Relaxed structures: YCo2SiAs

In YCo2SiAs, a fraction x of the Si atoms was replaced by Ge. Every composition used one cell of 10 atoms with 2 of these sites, and the atoms and the lattice relaxed.

YCo2SiAs (Fmm2), spin-polarized, relaxed in r2SCAN:
{"group": "Fmm2", "cell": {"a": 5.592, "b": 5.601, "c": 9.621}, "sites": [["As", "4a", 0, 0, 0.6257], ["Co", "8b", 0.25, 0.25, 0.2524], ["Si", "4a", 0, 0, 0.3632], ["Y", "4a", 0, 0, 0.9967]]}

YCo2SiAs (Fmm2), spin-polarized, relaxed in PBEsol:
{"group": "Fmm2", "cell": {"a": 5.485, "b": 5.488, "c": 9.722}, "sites": [["As", "4a", 0, 0, 0.3776], ["Co", "8b", 0.25, 0.25, 0.2478], ["Si", "4a", 0, 0, 0.6338], ["Y", "4a", 0, 0, 0.0027]]}

YCo2SiAs (Fmm2), spin-polarized, relaxed in r2SCAN+rVV10:
{"group": "Fmm2", "cell": {"a": 5.576, "b": 5.583, "c": 9.595}, "sites": [["As", "4a", 0, 0, 0.6253], ["Co", "8b", 0.25, 0.25, 0.2522], ["Si", "4a", 0, 0, 0.3636], ["Y", "4a", 0, 0, 0.9969]]}

Y2Co4SiGeAs2 (Amm2), spin-polarized, relaxed in PBEsol:
{"group": "Amm2", "cell": {"a": 5.553, "b": 5.541, "c": 9.734}, "sites": [["As", "2a", 0, 0, 0.3702], ["As", "2b", 0.5, 0, 0.8781], ["Co", "8f", 0.2558, 0.2474, 0.2502], ["Ge", "2a", 0, 0, 0.6319], ["Si", "2b", 0.5, 0, 0.1346], ["Y", "2a", 0, 0, 0.0026], ["Y", "2b", 0.5, 0, 0.5014]]}

Y2Co4SiGeAs2 (Amm2), spin-polarized, relaxed in r2SCAN+rVV10:
{"group": "Amm2", "cell": {"a": 5.62, "b": 5.626, "c": 9.643}, "sites": [["As", "2a", 0, 0, 0.3685], ["As", "2b", 0.5, 0, 0.8757], ["Co", "8f", 0.2559, 0.2466, 0.2499], ["Ge", "2a", 0, 0, 0.634], ["Si", "2b", 0.5, 0, 0.1363], ["Y", "2a", 0, 0, 0.0034], ["Y", "2b", 0.5, 0, 0.5019]]}

Y2Co4SiGeAs2 (Amm2), spin-polarized, relaxed in HSE06:
{"group": "Amm2", "cell": {"a": 5.703, "b": 5.695, "c": 9.476}, "sites": [["As", "2a", 0, 0, 0.3657], ["As", "2b", 0.5, 0, 0.8725], ["Co", "8f", 0.2558, 0.2461, 0.2503], ["Ge", "2a", 0, 0, 0.6357], ["Si", "2b", 0.5, 0, 0.1386], ["Y", "2a", 0, 0, 0.0038], ["Y", "2b", 0.5, 0, 0.502]]}

YCo2GeAs (Fmm2), spin-polarized, relaxed in r2SCAN:
{"group": "Fmm2", "cell": {"a": 5.673, "b": 5.682, "c": 9.745}, "sites": [["As", "4a", 0, 0, 0.6307], ["Co", "8b", 0.25, 0.25, 0.2478], ["Ge", "4a", 0, 0, 0.366], ["Y", "4a", 0, 0, 0.998]]}

YCo2GeAs (Fmm2), spin-polarized, relaxed in PBEsol:
{"group": "Fmm2", "cell": {"a": 5.58, "b": 5.585, "c": 9.807}, "sites": [["As", "4a", 0, 0, 0.3717], ["Co", "8b", 0.25, 0.25, 0.2526], ["Ge", "4a", 0, 0, 0.6318], ["Y", "4a", 0, 0, 0.0011]]}

YCo2GeAs (Fmm2), spin-polarized, relaxed in r2SCAN+rVV10:
{"group": "Fmm2", "cell": {"a": 5.654, "b": 5.66, "c": 9.716}, "sites": [["As", "4a", 0, 0, 0.6303], ["Co", "8b", 0.25, 0.25, 0.2477], ["Ge", "4a", 0, 0, 0.3664], ["Y", "4a", 0, 0, 0.9981]]}

YCo2GeAs (Fmm2), spin-polarized, relaxed in HSE06:
{"group": "Fmm2", "cell": {"a": 5.736, "b": 5.745, "c": 9.55}, "sites": [["As", "4a", 0, 0, 0.3665], ["Co", "8b", 0.25, 0.25, 0.2527], ["Ge", "4a", 0, 0, 0.6355], ["Y", "4a", 0, 0, 0.0022]]}
